Crystal record: ScInAl2As4 (P3m1)

ScInAl2As4 was modelled from ScGaAl2N4 (P3m1; itself made from AlN by substitution) by replacing Ga by In, then replacing N by As.

LDA: plane-wave DFT (Quantum ESPRESSO), gave the structure
MACE-MPA-0: machine-learned potential, relaxed for itself

Computing times, on virtual CPUs of a shared server
Method | k-points | One run
LDA (Quantum ESPRESSO) | 8×8×1 | 2.6 min on 8 CPUs
MACE-MPA-0 | n/a | under 1 s on 1 CPU
One run is the wall time to compute the 16-atom cell from scratch, at fixed geometry with those k-points, plus any analysis of its bands, orbitals and charges, which differs between methods.

The crystal is trigonal (P3m1). Its primitive cell in POSCAR format:
ScInAl2As4
1.0
4.0964 0 0
-2.0482 3.5476 0
0 0 27.2361
As Al Sc In
8 4 2 2
Direct
0 0 0.2144
0.6667 0.3333 0.0831
0 0 0.4793
0.6667 0.3333 0.3472
0 0 0.7158
0.6667 0.3333 0.5985
0 0 0.9658
0.6667 0.3333 0.8478
0.6667 0.3333 0.5082
0 0 0.626
0 0 0.8754
0.6667 0.3333 0.9938
0 0 0.1183
0 0 0.3828
0.6667 0.3333 0.2519
0.6667 0.3333 0.7518

Sc has 4 As at 2.55 to 2.63 Å; Al has 4 As at 2.43 to 2.49 Å; In has 4 As at 2.56 to 2.62 Å.

Band gap (eV): LDA gives 0.50
Formation energy (eV/atom): LDA gives −0.450, MACE-MPA-0 gives −0.473
Volume per atom (Å³): LDA gives 24.74, MACE-MPA-0 gives 26.32
Bulk modulus (GPa): MACE-MPA-0 gives 63

In LDA the gap is indirect; the valence edge is mainly As p.

At 0 K, MACE-MPA-0 finds no imaginary vibration in a supercell of 64 atoms.